Relaxed structures: Ni4ZnO5

Biaxial strain was applied to Ni4ZnO5 in the (001) plane. Positive strain is tensile. Indices refer to the conventional cell of the ordered crystal (Immm). On the cubic axes of the simpler crystal in which Ni and Zn aren't told apart, (001) is of the type {110}. The atoms and the rest of the lattice relaxed, so that the only stress is the imposed one.

Ni4ZnO5 (Immm), spin-polarized, relaxed in PBEsol (VASP):
{"group": "Immm", "cell": {"a": 2.933, "b": 4.187, "c": 14.603}, "sites": [["Ni", "4i", 0, 0, 0.2018], ["Ni", "4i", 0, 0, 0.399], ["O", "2d", 0, 0.5, 0], ["O", "4j", 0, 0.5, 0.198], ["O", "4j", 0, 0.5, 0.3964], ["Zn", "2a", 0, 0, 0]]}

Ni4ZnO5 (Immm), -0.75% biaxial strain in the (001) plane, spin-polarized, relaxed in PBEsol (VASP):
{"group": "Immm", "cell": {"a": 2.911, "b": 4.156, "c": 14.76}, "sites": [["Ni", "4i", 0, 0, 0.2014], ["Ni", "4i", 0, 0, 0.3987], ["O", "2d", 0, 0.5, 0], ["O", "4j", 0, 0.5, 0.1987], ["O", "4j", 0, 0.5, 0.3964], ["Zn", "2a", 0, 0, 0]]}

Ni4ZnO5 (Immm), -1.5% biaxial strain in the (001) plane, spin-polarized, relaxed in PBEsol (VASP):
{"group": "Immm", "cell": {"a": 2.889, "b": 4.125, "c": 14.887}, "sites": [["Ni", "4i", 0, 0, 0.2014], ["Ni", "4i", 0, 0, 0.3987], ["O", "2d", 0, 0.5, 0], ["O", "4j", 0, 0.5, 0.1988], ["O", "4j", 0, 0.5, 0.3964], ["Zn", "2a", 0, 0, 0]]}

Ni4ZnO5 (Immm), -2.25% biaxial strain in the (001) plane, other dimensions held, spin-polarized, relaxed in PBEsol (VASP) (doubtful):
{"group": "Immm", "cell": {"a": 2.867, "b": 4.093, "c": 14.603}, "sites": [["Ni", "4i", 0, 0, 0.2019], ["Ni", "4i", 0, 0, 0.398], ["O", "2d", 0, 0.5, 0], ["O", "4j", 0, 0.5, 0.2002], ["O", "4j", 0, 0.5, 0.3961], ["Zn", "2a", 0, 0, 0]]}
